Relaxed structures: ZnAl2CGe

Hydrostatic pressure was applied to ZnAl2CGe. The atoms and the lattice relaxed at each pressure.

ZnAl2CGe (P3m1), unstable to distortion according to a learned potential, relaxed in PBE (VASP) (doubtful):
{"group": "P3m1", "cell": {"a": 3.302, "c": 9.135}, "sites": [["Al", "1b", "1/3", "2/3", 0.5558], ["Al", "1c", "2/3", "1/3", 0.3054], ["C", "1b", "1/3", "2/3", 0.344], ["Ge", "1c", "2/3", "1/3", 0.7717], ["Zn", "1a", 0, 0, 0.0232]]}

ZnAl2CGe (P3m1), at 4 GPa, relaxed in PBE (VASP) (doubtful):
{"group": "P3m1", "cell": {"a": 3.349, "c": 8.037}, "sites": [["Al", "1b", "1/3", "2/3", 0.568], ["Al", "1c", "2/3", "1/3", 0.2915], ["C", "1b", "1/3", "2/3", 0.3239], ["Ge", "1c", "2/3", "1/3", 0.793], ["Zn", "1a", 0, 0, 0.0235]]}

ZnAl2CGe (P3m1), at 8 GPa, relaxed in PBE (VASP) (doubtful):
{"group": "P3m1", "cell": {"a": 3.32, "c": 7.83}, "sites": [["Al", "1b", "1/3", "2/3", 0.5686], ["Al", "1c", "2/3", "1/3", 0.2892], ["C", "1b", "1/3", "2/3", 0.3184], ["Ge", "1c", "2/3", "1/3", 0.797], ["Zn", "1a", 0, 0, 0.0268]]}

ZnAl2CGe (P3m1), at 16 GPa, relaxed in PBE (VASP) (doubtful):
{"group": "P3m1", "cell": {"a": 3.473, "c": 6.503}, "sites": [["Al", "1b", "1/3", "2/3", 0.593], ["Al", "1c", "2/3", "1/3", 0.2912], ["C", "1b", "1/3", "2/3", 0.2909], ["Ge", "1c", "2/3", "1/3", 0.8034], ["Zn", "1a", 0, 0, 0.0216]]}
